Relaxed structures: NiCuAl

In NiCuAl, every Cu atom was replaced by Ru or Rh. Each began in the structure of NiCuAl, and the atoms and the lattice relaxed within its symmetry.

NiRhAl (P3m1), relaxed in PBE (VASP):
{"group": "P3m1", "cell": {"a": 2.747, "c": 6.025}, "sites": [["Al", "1a", 0, 0, 0.0057], ["Ni", "1b", "1/3", "2/3", 0.318], ["Rh", "1c", "2/3", "1/3", 0.6763]]}

NiRhAl (P3m1), relaxed in r2SCAN (our DFT code):
{"group": "P3m1", "cell": {"a": 2.717, "c": 5.978}, "sites": [["Al", "1a", 0, 0, 0.0062], ["Ni", "1b", "1/3", "2/3", 0.3182], ["Rh", "1c", "2/3", "1/3", 0.6756]]}

NiRuAl (P3m1), held on the lattice of NiCuAl, relaxed in PBEsol (our DFT code):
{"group": "P3m1", "cell": {"a": 2.646, "c": 5.954}, "sites": [["Al", "1a", 0, 0, 0.0095], ["Ni", "1b", "1/3", "2/3", 0.3246], ["Ru", "1c", "2/3", "1/3", 0.6659]]}
